Crystal record: AlScInN3 (P2/m)

This crystal was built from YScInN3 (P2/m; itself made from ScN by substitution) by replacing Y by Al.

We optimised the atoms and lattice with plane-wave HSE06 in our DFT code, keeping the symmetry. For comparison we relaxed it with r2SCAN (our DFT code) and the machine-learned potential MACE-MPA-0.

Computing times, on virtual CPUs of a shared AMD EPYC server
Method | k-points | One run
HSE06 (our DFT code) | 4×7×3 | 42 s on 2 CPUs
HSE06 (VASP) | 3×5×2 | not given
r2SCAN (our DFT code) | 4×7×3 | 34 s on 1 CPU
HISS (our DFT code) | 2×4×2 | 39 s on 1 CPU
MACE-MPA-0 | n/a | under 1 s on 1 CPU
One run is the wall time to compute the 12-atom cell from scratch, at fixed geometry with those k-points, plus any analysis of its bands, orbitals and charges, which differs between methods. Semilocal runs correct the energies, forces and stresses of HSE06 (VASP) for a coarse k-mesh, and a single run's time leaves them out.

{"space_group": "P2/m (No. 10)", "abc_angstrom": [5.411, 3.121, 7.644], "angles": [90, 90.02, 90], "sites": [["N", "2m", 0.6808, 0, 0.1867], ["N", "2n", 0.1571, 0.5, 0.1804], ["N", "1c", 0, 0, 0.5], ["N", "1h", 0.5, 0.5, 0.5], ["Sc", "2m", 0.3305, 0, 0.3393], ["Al", "2n", 0.164, 0.5, 0.6624], ["In", "1a", 0, 0, 0], ["In", "1e", 0.5, 0.5, 0]]}

At 0 K, PBEsol in our DFT code finds no imaginary vibration at the zone centre, though MACE-MPA-0 finds a vibration that is very soft or unstable.

Property | Method and value
Band gap (eV) | HSE06 gives 2.50, r2SCAN gives 1.78
Formation energy (eV/atom) | HSE06 gives −0.895, r2SCAN gives −1.026, MACE-MPA-0 gives −0.849
Volume per atom (Å³) | HSE06 gives 10.76, r2SCAN gives 10.85, MACE-MPA-0 gives 11.09
Bulk modulus (GPa) | MACE-MPA-0 gives 199
Harmonic-mean electron mass (m_e) | r2SCAN gives 0.216
Harmonic-mean hole mass (m_e) | r2SCAN gives 0.45

In HSE06 the gap is indirect; the valence edge is mainly N p; the conduction edge is mainly N s, In s and Al s. The hybrid HISS in our DFT code disagrees on the band gap, giving 3.29 eV.